Computed properties of Cd4Zn2Se2TeS3 (P1)

This crystal was derived from Cd2ZnSeTe2 (Cmc21) by replacing 75% of the Te by S in an ordered pattern.

How was it computed?
HSE06: hybrid DFT (our DFT code), gave the structure
r2SCAN: meta-GGA DFT (our DFT code), relaxed for itself
PET-MAD-S 1.6: machine-learned potential, relaxed for itself

Computing times, on virtual CPUs of a shared AMD EPYC server
Method | k-points | One run
HSE06 (our DFT code) | 3×3×3 | 2 min on 2 CPUs
r2SCAN (our DFT code) | 4×4×4 | 2.7 min on 1 CPU
PET-MAD-S 1.6 | n/a | under 1 s on 1 CPU
One run is the wall time to compute the 12-atom cell from scratch, at fixed geometry with those k-points, plus any analysis of its bands, orbitals and charges, which differs between methods. Semilocal runs correct the energies, forces and stresses of HSE06 (our DFT code) for a coarse k-mesh, and a single run's time leaves them out.

Spin-orbit coupling is left out of the properties listed below, though the crystal holds Te. The formation energy's elemental references include the S8 molecule. The HSE06 k-mesh is coarse, which can put its gap about 0.05 eV off.

Where are the atoms?
The crystal is triclinic (P1). Its primitive cell in extended XYZ format, in Å:
12
Lattice="6.2923 -3.6572 0.0219 6.2675 3.614 0.0104 0.0175 -0.0108 6.8466" pbc="T T T"
Zn 6.468 1.12 3.482
Zn 6.298 -1.292 6.861
Se 6.339 1.039 5.956
Se 6.306 -1.129 2.509
Cd 2.112 -1.204 0.132
Cd 4.187 -2.268 3.587
Cd 10.449 -1.234 6.733
Cd 1.945 1.102 3.575
S 8.297 2.338 2.704
S 4.295 -2.336 6.138
S 8.243 -2.445 6.147
Te 4.282 2.356 2.678

What does the calculation predict?
Band gap (eV): HSE06 gives 1.86, r2SCAN gives 1.39
Formation energy (eV/atom): HSE06 gives −0.773, r2SCAN gives −0.780, PET-MAD-S 1.6 gives −0.791
Volume per atom (Å³): HSE06 gives 26.05, r2SCAN gives 25.83, PET-MAD-S 1.6 gives 25.78
Bulk modulus (GPa): PET-MAD-S 1.6 gives 55

In HSE06 the gap is direct. LDA in the program GPAW disagrees on the band gap, giving 0.63 eV. PBEsol in our DFT code disagrees on the band gap, giving 0.85 eV.

What is known of its stability?
At 0 K, HSE06 finds no imaginary vibration at the zone centre. Its HSE06 energy of mixing from Cd2ZnSeTe2 and Cd2ZnSeS2 in the Cmc21 structure is +12 meV/atom.